Relaxed structures: In2AlP2As

In In2AlP2As, every In atom was replaced by Ga or Sb. Each began in the structure of In2AlP2As, and the atoms and the lattice relaxed within its symmetry.

In2AlP2As (P3m1), relaxed in r2SCAN+D4:
{"group": "P3m1", "cell": {"a": 4.103, "c": 10.093}, "sites": [["Al", "1a", 0, 0, 0.9996], ["As", "1c", "2/3", "1/3", 0.4194], ["In", "1b", "1/3", "2/3", 0.3197], ["In", "1c", "2/3", "1/3", 0.6785], ["P", "1a", 0, 0, 0.7664], ["P", "1b", "1/3", "2/3", 0.0664]]}

Ga2AlP2As (P3m1), relaxed in r2SCAN:
{"group": "P3m1", "cell": {"a": 3.912, "c": 9.578}, "sites": [["Al", "1a", 0, 0, 0.0005], ["As", "1c", "2/3", "1/3", 0.417], ["Ga", "1b", "1/3", "2/3", 0.3271], ["Ga", "1c", "2/3", "1/3", 0.6726], ["P", "1a", 0, 0, 0.7528], ["P", "1b", "1/3", "2/3", 0.08]]}

Ga2AlP2As (P3m1), relaxed in r2SCAN+D4:
{"group": "P3m1", "cell": {"a": 3.898, "c": 9.543}, "sites": [["Al", "1a", 0, 0, 0.0005], ["As", "1c", "2/3", "1/3", 0.4171], ["Ga", "1b", "1/3", "2/3", 0.3271], ["Ga", "1c", "2/3", "1/3", 0.6726], ["P", "1a", 0, 0, 0.7527], ["P", "1b", "1/3", "2/3", 0.08]]}

Sb2AlP2As (P3m1), unstable to distortion according to a learned potential, relaxed in r2SCAN:
{"group": "P3m1", "cell": {"a": 3.858, "c": 14.107}, "sites": [["Al", "1a", 0, 0, 0.9839], ["As", "1c", "2/3", "1/3", 0.4159], ["P", "1a", 0, 0, 0.8073], ["P", "1b", "1/3", "2/3", 0.0213], ["Sb", "1b", "1/3", "2/3", 0.3104], ["Sb", "1c", "2/3", "1/3", 0.7112]]}

Sb2AlP2As (P3m1), unstable to distortion according to a learned potential, relaxed in r2SCAN+D4:
{"group": "P3m1", "cell": {"a": 3.846, "c": 13.544}, "sites": [["Al", "1a", 0, 0, 0.9874], ["As", "1c", "2/3", "1/3", 0.4174], ["P", "1a", 0, 0, 0.8049], ["P", "1b", "1/3", "2/3", 0.0279], ["Sb", "1b", "1/3", "2/3", 0.3074], ["Sb", "1c", "2/3", "1/3", 0.7049]]}

Sb2AlP2As (P3m1), held on the lattice of In2AlP2As, relaxed in r2SCAN:
{"group": "P3m1", "cell": {"a": 4.117, "c": 10.124}, "sites": [["Al", "1a", 0, 0, 0.0108], ["As", "1c", "2/3", "1/3", 0.427], ["P", "1a", 0, 0, 0.7847], ["P", "1b", "1/3", "2/3", 0.0336], ["Sb", "1b", "1/3", "2/3", 0.2962], ["Sb", "1c", "2/3", "1/3", 0.6977]]}

Sb2AlP2As (P3m1), held on the lattice of In2AlP2As, relaxed in PBE:
{"group": "P3m1", "cell": {"a": 4.153, "c": 10.207}, "sites": [["Al", "1a", 0, 0, 0.0144], ["As", "1c", "2/3", "1/3", 0.4241], ["P", "1a", 0, 0, 0.7878], ["P", "1b", "1/3", "2/3", 0.0318], ["Sb", "1b", "1/3", "2/3", 0.2949], ["Sb", "1c", "2/3", "1/3", 0.697]]}

Sb2AlP2As (P3m1), held on the lattice of In2AlP2As, relaxed in r2SCAN+D4:
{"group": "P3m1", "cell": {"a": 4.103, "c": 10.091}, "sites": [["Al", "1a", 0, 0, 0.0127], ["As", "1c", "2/3", "1/3", 0.4271], ["P", "1a", 0, 0, 0.7858], ["P", "1b", "1/3", "2/3", 0.0318], ["Sb", "1b", "1/3", "2/3", 0.2953], ["Sb", "1c", "2/3", "1/3", 0.6973]]}
